Relaxed structures: Mg6RhIn2

One point defect at a time was put into Mg6RhIn2: In vacancy; Rh-on-In antisite. The perfect cell has 54 atoms. Its lattice was held, and the atoms relaxed.

A neutral In vacancy in Mg6RhIn2 (P31m), 54-atom cell, relaxed in r2SCAN:
{"group": "R3", "cell": {"a": 14.048, "c": 19.602}, "sites": [["In", "3a", 0, 0, 0.0835], ["In", "3a", 0, 0, 0.2514], ["In", "3a", 0, 0, 0.4254], ["In", "3a", 0, 0, 0.741], ["In", "3a", 0, 0, 0.9147], ["In", "9b", 0.0001, 0.668, 0.0833], ["In", "9b", 0.0007, 0.6701, 0.5833], ["Mg", "9b", 0.0851, 0.5043, 0.2501], ["Mg", "9b", 0.0854, 0.2476, 0.0833], ["Mg", "9b", 0.0854, 0.2468, 0.2499], ["Mg", "9b", 0.0858, 0.5055, 0.5834], ["Mg", "9b", 0.0862, 0.2471, 0.7491], ["Mg", "9b", 0.0865, 0.2463, 0.4177], ["Mg", "9b", 0.2121, 0.1184, 0.8325], ["Mg", "9b", 0.2127, 0.1192, 0.334], ["Mg", "9b", 0.2129, 0.762, 0.3344], ["Mg", "9b", 0.2132, 0.1186, 0.9998], ["Mg", "9b", 0.2133, 0.7616, 0.1661], ["Mg", "9b", 0.2135, 0.7609, 0.8335], ["Rh", "9b", 0.0001, 0.3327, 0.8333], ["Rh", "9b", 0.0003, 0.3323, 0.3334]]}

A neutral In vacancy in Mg6RhIn2 (P31m), 54-atom cell, relaxed in PBEsol:
{"group": "R3", "cell": {"a": 14.009, "c": 19.514}, "sites": [["In", "3a", 0, 0, 0.0832], ["In", "3a", 0, 0, 0.2512], ["In", "3a", 0, 0, 0.424], ["In", "3a", 0, 0, 0.7425], ["In", "3a", 0, 0, 0.915], ["In", "9b", 0.0002, 0.6679, 0.0833], ["In", "9b", 0.0004, 0.6694, 0.5833], ["Mg", "9b", 0.0852, 0.5041, 0.7501], ["Mg", "9b", 0.086, 0.2471, 0.7495], ["Mg", "9b", 0.0865, 0.2464, 0.2498], ["Mg", "9b", 0.0865, 0.2456, 0.5834], ["Mg", "9b", 0.0865, 0.5069, 0.5835], ["Mg", "9b", 0.0866, 0.5065, 0.0839], ["Mg", "9b", 0.2129, 0.1188, 0.3338], ["Mg", "9b", 0.213, 0.1185, 0.8329], ["Mg", "9b", 0.2135, 0.7614, 0.3339], ["Mg", "9b", 0.2139, 0.1193, 0.4999], ["Mg", "9b", 0.2139, 0.7615, 0.8335], ["Mg", "9b", 0.214, 0.1186, 0.9996], ["Rh", "9b", 0.0003, 0.3343, 0.9992], ["Rh", "9b", 0.001, 0.3337, 0.5008]]}

A neutral Rh-on-In antisite in Mg6RhIn2 (P31m), 54-atom cell, relaxed in r2SCAN:
{"group": "R3", "cell": {"a": 14.048, "c": 19.602}, "sites": [["In", "3a", 0, 0, 0.0822], ["In", "3a", 0, 0, 0.2466], ["In", "3a", 0, 0, 0.4306], ["In", "3a", 0, 0, 0.7376], ["In", "3a", 0, 0, 0.9191], ["In", "9b", 0.0007, 0.6669, 0.0832], ["In", "9b", 0.0015, 0.6674, 0.9168], ["Mg", "9b", 0.0791, 0.4972, 0.7507], ["Mg", "9b", 0.0806, 0.4999, 0.0823], ["Mg", "9b", 0.0824, 0.2477, 0.7505], ["Mg", "9b", 0.0864, 0.2333, 0.5828], ["Mg", "9b", 0.0867, 0.5085, 0.9163], ["Mg", "9b", 0.087, 0.5093, 0.5845], ["Mg", "9b", 0.2046, 0.116, 0.6613], ["Mg", "9b", 0.2057, 0.1158, 0.505], ["Mg", "9b", 0.2077, 0.1157, 0.3344], ["Mg", "9b", 0.2115, 0.1181, 0.8338], ["Mg", "9b", 0.2136, 0.765, 0.6652], ["Mg", "9b", 0.2145, 0.7628, 0.8336], ["Rh", "3a", 0, 0, 0.5823], ["Rh", "9b", 0.0007, 0.3314, 0.6621], ["Rh", "9b", 0.0031, 0.3339, 0.5048]]}

A neutral Rh-on-In antisite in Mg6RhIn2 (P31m), 54-atom cell, relaxed in PBEsol:
{"group": "R3", "cell": {"a": 14.009, "c": 19.514}, "sites": [["In", "3a", 0, 0, 0.0822], ["In", "3a", 0, 0, 0.247], ["In", "3a", 0, 0, 0.4301], ["In", "3a", 0, 0, 0.7381], ["In", "3a", 0, 0, 0.9187], ["In", "9b", 0.0007, 0.6668, 0.0832], ["In", "9b", 0.0015, 0.6673, 0.9168], ["Mg", "9b", 0.079, 0.497, 0.7508], ["Mg", "9b", 0.0802, 0.4996, 0.0821], ["Mg", "9b", 0.0824, 0.2479, 0.7506], ["Mg", "9b", 0.0871, 0.2322, 0.5828], ["Mg", "9b", 0.0876, 0.5105, 0.9162], ["Mg", "9b", 0.0881, 0.5113, 0.5846], ["Mg", "9b", 0.2043, 0.1155, 0.6611], ["Mg", "9b", 0.2055, 0.1152, 0.5051], ["Mg", "9b", 0.2081, 0.1154, 0.3343], ["Mg", "9b", 0.2119, 0.118, 0.8339], ["Mg", "9b", 0.2137, 0.7653, 0.6651], ["Mg", "9b", 0.2148, 0.7632, 0.8337], ["Rh", "3a", 0, 0, 0.5823], ["Rh", "9b", 0.0008, 0.3313, 0.661], ["Rh", "9b", 0.0031, 0.3338, 0.5058]]}
